Computed properties of ZrPt2S2Se4 (C2/m)

This crystal was derived from HfPt2S2Se4 (C2/m; itself made from PtSe2 by substitution) by replacing Hf by Zr.

How was it computed?
r2SCAN+D3(BJ): meta-GGA DFT (our DFT code), gave the structure
HSE06+D3(BJ): hybrid DFT (our DFT code), relaxed for itself
rVV10: plane-wave DFT (our DFT code), relaxed for itself

Computing times, on virtual CPUs of a shared AMD EPYC server
Method | k-points | One run
r2SCAN+D3(BJ) (our DFT code) | 8×8×4 | 2 min on 1 CPU
rVV10 (our DFT code) | 8×8×4 | 78 s on 1 CPU
r2SCAN+SOC (our DFT code) | 8×8×4 | 76 s on 4 CPUs
DD-PBE0 (our DFT code) | 5×5×2 | 52 s on 2 CPUs
HSE06+D3(BJ) (our DFT code) | 4×4×2 | 65 s on 1 CPU
One run is the wall time to compute the 9-atom cell from scratch, at fixed geometry with those k-points, plus any analysis of its bands, orbitals and charges, which differs between methods. One run of DD-PBE0 (our DFT code) leaves out the run for its permittivity. Semilocal runs correct the energies, forces and stresses of HSE06+D3(BJ) (our DFT code) for a coarse k-mesh, and a single run's time leaves them out.

A machine-learned potential finds that this structure, once disturbed, distorts and gains at least 9 meV per atom. Spin-orbit coupling is left out of the properties listed below, though the crystal holds Pt. The formation energy's elemental references include the S8 molecule. HSE06+D3(BJ) (our DFT code): In tests on layered crystals, this functional made a layer's own lattice about 1% too small, and put the layers about 3% too close. The HSE06+D3(BJ) k-mesh is coarse, which can put its gap about 0.05 eV off.

Where are the atoms?
The crystal is monoclinic (C2/m). Its primitive cell in POSCAR format:
ZrPt2S2Se4
1.0
6.8159 -1.8476 -0.0486
6.8159 1.8476 -0.0486
-2.079 0 7.8555
S Se Zr Pt
2 4 1 2
Direct
0.4819 0.4819 0.7087
0.5181 0.5181 0.2913
0.8499 0.8499 0.9768
0.2027 0.2027 0.6344
0.7973 0.7973 0.3656
0.1501 0.1501 0.0232
0 0 0.5
0.6669 0.6669 0.8242
0.3331 0.3331 0.1758

What does the calculation predict?
Property | r2SCAN+D3(BJ) | HSE06+D3(BJ) | rVV10
Band gap (eV) | 0.81 | 0.85 | 0.44
Formation energy (eV/atom) | −0.854 | −0.858 | −0.729
Volume per atom (Å³) | 21.94 | 20.38 | 22.64
Bulk modulus (GPa) | n/a | 50 | n/a

In r2SCAN+D3(BJ) the gap is indirect; the valence edge is mainly Se p and S p; the conduction edge is mainly Se p and Pt d. Local-orbital LDA in the program SIESTA disagrees on the band gap, giving 0.17 eV.

What is known of its stability?
At 0 K, r2SCAN+D3(BJ) finds it unstable, with imaginary vibration at the zone centre (down to 60i cm⁻¹).